RbKNaAuF6 (F-43m)

This crystal was derived from K2NaCuF6 (Fm-3m) by replacing 50% of the K by Rb in an ordered pattern, then replacing Cu by Au.

Method
Structure relaxed by r2SCAN in the program VASP. Relaxed separately: PBEsol (GPAW), the machine-learned potential SevenNet-0 and SOGGA (VASP).

Computing times, on virtual CPUs of a shared Intel Xeon server
Method | k-points | One run
r2SCAN (VASP) | 6×6×6 | not given
r2SCAN (GPAW) | 6×6×6 | 73 s on 8 CPUs
PBEsol (GPAW) | 6×6×6 | 76 s on 2 CPUs
SOGGA (VASP) | 6×6×6 | not given
LAK (VASP) | 6×6×6 | not given
HSE06 (VASP) | 4×4×4 | not given
HSEsol (VASP) | 4×4×4 | not given
SevenNet-0 | n/a | under 1 s on 1 CPU
One run is the wall time to compute the 10-atom cell from scratch, at fixed geometry with those k-points, plus any analysis of its bands, orbitals and charges, which differs between methods.

SOGGA is a GGA for solids, which keeps the gradient expansion to second order. The density of states is a broadened average over interpolated bands, and can be 20% or more from the value at the Fermi level itself.

Structure
Cubic, F-43m (No. 216), with a = 8.615 Å
F 24f (0, 0, 0.255)
Na 4a (0, 0, 0)
Rb 4d (1/4, 1/4, 3/4)
K 4c (1/4, 1/4, 1/4)
Au 4b (0, 0, 1/2)

Stability
At 0 K, PBEsol finds it unstable, with imaginary vibration at the zone centre (down to 73i cm⁻¹).

Properties
Property | Method and value
Formation energy (eV/atom) | r2SCAN gives −2.241, PBEsol gives −2.002, SevenNet-0 gives −2.081, SOGGA gives −2.000
Volume per atom (Å³) | r2SCAN gives 15.99, PBEsol gives 16.34, SevenNet-0 gives 17.21, SOGGA gives 16.13
Density of states at E_F (states/eV per atom) | r2SCAN gives 0.92, PBEsol gives 0.90, SOGGA gives 0.90
Highest phonon at Γ (cm⁻¹) | PBEsol gives 492, SevenNet-0 gives 451

It has no band gap in r2SCAN, and the states at the Fermi level are mainly Au d and F p.